Relaxed structures: PdNiGe

In PdNiGe, one Ni atom in 8 was replaced by Ga or As. All runs used one cell of 24 atoms, in which the atoms and the lattice relaxed.

Ga substituting for Ni in PdNiGe (P4/nmm), 1 in 8, relaxed in r2SCAN:
{"group": "I-4m2", "cell": {"a": 7.258, "c": 12.57}, "sites": [["Ga", "2a", 0, 0, 0], ["Ge", "8i", 0, 0.2573, 0.6197], ["Ge", "8i", 0, 0.2735, 0.1335], ["Ni", "2b", 0, 0, 0.5], ["Ni", "4f", 0, 0.5, 0.0016], ["Ni", "8g", 0.2403, 0.2403, 0], ["Pd", "8i", 0, 0.2289, 0.3245], ["Pd", "8i", 0, 0.2455, 0.8196]]}

Ga substituting for Ni in PdNiGe (P4/nmm), 1 in 8, relaxed in PBEsol:
{"group": "I-4m2", "cell": {"a": 7.203, "c": 12.556}, "sites": [["Ga", "2a", 0, 0, 0], ["Ge", "8i", 0, 0.2595, 0.6201], ["Ge", "8i", 0, 0.2746, 0.1355], ["Ni", "2b", 0, 0, 0.5], ["Ni", "4f", 0, 0.5, 0.003], ["Ni", "8g", 0.2395, 0.2395, 0], ["Pd", "8i", 0, 0.2257, 0.3255], ["Pd", "8i", 0, 0.2442, 0.8195]]}

Ga substituting for Ni in PdNiGe (P4/nmm), 1 in 8, relaxed in HISS:
{"group": "I-4m2", "cell": {"a": 7.16, "c": 12.636}, "sites": [["Ga", "2a", 0, 0, 0], ["Ge", "8i", 0, 0.2562, 0.6185], ["Ge", "8i", 0, 0.2736, 0.1324], ["Ni", "2b", 0, 0, 0.5], ["Ni", "4f", 0, 0.5, 0.0014], ["Ni", "8g", 0.2393, 0.2393, 0], ["Pd", "8i", 0, 0.2306, 0.3212], ["Pd", "8i", 0, 0.2483, 0.8172]]}

Ga substituting for Ni in PdNiGe (P4/nmm), 1 in 8, relaxed in HSE06:
{"group": "I-4m2", "cell": {"a": 7.196, "c": 12.688}, "sites": [["Ga", "2a", 0, 0, 0], ["Ge", "8i", 0, 0.257, 0.619], ["Ge", "8i", 0, 0.2744, 0.1334], ["Ni", "2b", 0, 0, 0.5], ["Ni", "4f", 0, 0.5, 0.0018], ["Ni", "8g", 0.2393, 0.2393, 0], ["Pd", "8i", 0, 0.2289, 0.3218], ["Pd", "8i", 0, 0.2475, 0.8174]]}

As substituting for Ni in PdNiGe (P4/nmm), 1 in 8, relaxed in r2SCAN:
{"group": "I-4m2", "cell": {"a": 7.276, "c": 12.664}, "sites": [["As", "2a", 0, 0, 0], ["Ge", "8i", 0, 0.2612, 0.6183], ["Ge", "8i", 0, 0.2791, 0.1369], ["Ni", "2b", 0, 0, 0.5], ["Ni", "4f", 0, 0.5, 0.0045], ["Ni", "8g", 0.2408, 0.2408, 0], ["Pd", "8i", 0, 0.2205, 0.325], ["Pd", "8i", 0, 0.2484, 0.8173]]}

As substituting for Ni in PdNiGe (P4/nmm), 1 in 8, relaxed in PBEsol:
{"group": "I-4m2", "cell": {"a": 7.218, "c": 12.641}, "sites": [["As", "2a", 0, 0, 0], ["Ge", "8i", 0, 0.2644, 0.6187], ["Ge", "8i", 0, 0.2802, 0.1399], ["Ni", "2b", 0, 0, 0.5], ["Ni", "4f", 0, 0.5, 0.0066], ["Ni", "8g", 0.2396, 0.2396, 0], ["Pd", "8i", 0, 0.2174, 0.3271], ["Pd", "8i", 0, 0.2448, 0.8177]]}

As substituting for Ni in PdNiGe (P4/nmm), 1 in 8, relaxed in HISS:
{"group": "I-4m2", "cell": {"a": 7.135, "c": 12.842}, "sites": [["As", "2a", 0, 0, 0], ["Ge", "8i", 0, 0.2643, 0.6148], ["Ge", "8i", 0, 0.2777, 0.1401], ["Ni", "2b", 0, 0, 0.5], ["Ni", "4f", 0, 0.5, 0.0101], ["Ni", "8g", 0.2322, 0.2322, 0], ["Pd", "8i", 0, 0.2188, 0.3247], ["Pd", "8i", 0, 0.2506, 0.8133]]}

As substituting for Ni in PdNiGe (P4/nmm), 1 in 8, relaxed in HSE06:
{"group": "I-4m2", "cell": {"a": 7.173, "c": 12.887}, "sites": [["As", "2a", 0, 0, 0], ["Ge", "8i", 0, 0.265, 0.6156], ["Ge", "8i", 0, 0.278, 0.1407], ["Ni", "2b", 0, 0, 0.5], ["Ni", "4f", 0, 0.5, 0.0103], ["Ni", "8g", 0.2338, 0.2338, 0], ["Pd", "8i", 0, 0.2181, 0.3252], ["Pd", "8i", 0, 0.2494, 0.8134]]}
